Relaxed structures: C8H2F4O4

In C8H2F4O4 at 4.5 GPa, every O atom was replaced by S or Se. Each began in the structure of C8H2F4O4, and the atoms and the lattice relaxed at 4.5 GPa within its symmetry.

C8H2F4O4 (C2/m), at 4.5 GPa, relaxed in r2SCAN+D4 (our DFT code):
{"group": "C2/m", "cell": {"a": 8.117, "b": 9.321, "c": 4.61, "beta": 90.23}, "sites": [["C", "4i", 0.1234, 0.5, 0.208], ["C", "4i", 0.2164, 0, 0.634], ["C", "8j", 0.0608, 0.3723, 0.1045], ["F", "8j", 0.1235, 0.2495, 0.2031], ["H", "4i", 0.1093, 0, 0.2747], ["O", "4i", 0.0914, 0, 0.7783], ["O", "4i", 0.2244, 0, 0.3538]]}

C8H2F4S4 (C2/m), at 4.5 GPa, relaxed in HSE06+D3 (VASP):
{"group": "C2/m", "cell": {"a": 9.353, "b": 9.129, "c": 5.667, "beta": 93.24}, "sites": [["C", "4i", 0.1172, 0.5, 0.1623], ["C", "4i", 0.2468, 0.5, 0.3243], ["C", "8j", 0.0577, 0.3699, 0.081], ["F", "8j", 0.1147, 0.2449, 0.1617], ["H", "4i", 0.1534, 0, 0.3014], ["S", "4i", 0.0997, 0, 0.7909], ["S", "4i", 0.2096, 0.5, 0.6128]]}

C8H2F4S4 (C2/m), at 4.5 GPa, relaxed in rVV10 (our DFT code):
{"group": "C2/m", "cell": {"a": 9.329, "b": 9.073, "c": 5.694, "beta": 93.12}, "sites": [["C", "4i", 0.1182, 0.5, 0.1628], ["C", "4i", 0.2476, 0.5, 0.3262], ["C", "8j", 0.0583, 0.3681, 0.081], ["F", "8j", 0.117, 0.2411, 0.1626], ["H", "4i", 0.1532, 0, 0.2973], ["S", "4i", 0.0958, 0, 0.79], ["S", "4i", 0.2075, 0.5, 0.6165]]}

C8H2F4S4 (C2/m), at 4.5 GPa, relaxed in r2SCAN+D3(BJ) (our DFT code):
{"group": "C2/m", "cell": {"a": 9.32, "b": 9.059, "c": 5.665, "beta": 93.37}, "sites": [["C", "4i", 0.1178, 0.5, 0.1624], ["C", "4i", 0.2475, 0.5, 0.3254], ["C", "8j", 0.0582, 0.3685, 0.0809], ["F", "8j", 0.1163, 0.2431, 0.1615], ["H", "4i", 0.1532, 0, 0.298], ["S", "4i", 0.0973, 0, 0.7904], ["S", "4i", 0.2085, 0.5, 0.615]]}

C8H2F4S4 (C2/m), at 4.5 GPa, relaxed in r2SCAN+D4 (our DFT code):
{"group": "C2/m", "cell": {"a": 9.313, "b": 9.074, "c": 5.664, "beta": 93.38}, "sites": [["C", "4i", 0.1178, 0.5, 0.1625], ["C", "4i", 0.2475, 0.5, 0.3253], ["C", "8j", 0.0582, 0.3688, 0.081], ["F", "8j", 0.1162, 0.2435, 0.1616], ["H", "4i", 0.1522, 0, 0.299], ["S", "4i", 0.0973, 0, 0.7914], ["S", "4i", 0.2091, 0.5, 0.6149]]}

C8H2F4Se4 (C2/m), at 4.5 GPa, relaxed in HSE06+D3 (VASP):
{"group": "C2/m", "cell": {"a": 9.593, "b": 9.154, "c": 5.987, "beta": 94.62}, "sites": [["C", "4i", 0.1154, 0.5, 0.1576], ["C", "4i", 0.2396, 0.5, 0.3178], ["C", "8j", 0.0567, 0.3704, 0.0781], ["F", "8j", 0.1125, 0.2456, 0.1561], ["H", "4i", 0.1509, 0, 0.3055], ["Se", "4i", 0.0965, 0, 0.7941], ["Se", "4i", 0.2002, 0.5, 0.6127]]}

C8H2F4Se4 (C2/m), at 4.5 GPa, relaxed in rVV10 (our DFT code):
{"group": "C2/m", "cell": {"a": 9.547, "b": 9.044, "c": 6.059, "beta": 94.61}, "sites": [["C", "4i", 0.1175, 0.5, 0.1559], ["C", "4i", 0.2403, 0.5, 0.3191], ["C", "8j", 0.0579, 0.3678, 0.0768], ["F", "8j", 0.1163, 0.2403, 0.1546], ["H", "4i", 0.1556, 0, 0.3004], ["Se", "4i", 0.0908, 0, 0.7889], ["Se", "4i", 0.193, 0.5, 0.6122]]}

C8H2F4Se4 (C2/m), at 4.5 GPa, relaxed in r2SCAN+D3(BJ) (our DFT code):
{"group": "C2/m", "cell": {"a": 9.525, "b": 9.069, "c": 6.003, "beta": 94.75}, "sites": [["C", "4i", 0.1164, 0.5, 0.1574], ["C", "4i", 0.2405, 0.5, 0.3191], ["C", "8j", 0.0574, 0.3688, 0.0779], ["F", "8j", 0.1146, 0.2434, 0.1555], ["H", "4i", 0.1508, 0, 0.3039], ["Se", "4i", 0.0936, 0, 0.7926], ["Se", "4i", 0.1985, 0.5, 0.613]]}

C8H2F4Se4 (C2/m), at 4.5 GPa, relaxed in r2SCAN+D4 (our DFT code):
{"group": "C2/m", "cell": {"a": 9.514, "b": 9.089, "c": 6.002, "beta": 94.73}, "sites": [["C", "4i", 0.1163, 0.5, 0.1577], ["C", "4i", 0.2406, 0.5, 0.319], ["C", "8j", 0.0574, 0.3691, 0.078], ["F", "8j", 0.1145, 0.244, 0.1556], ["H", "4i", 0.1494, 0, 0.3055], ["Se", "4i", 0.0937, 0, 0.7939], ["Se", "4i", 0.1993, 0.5, 0.6131]]}
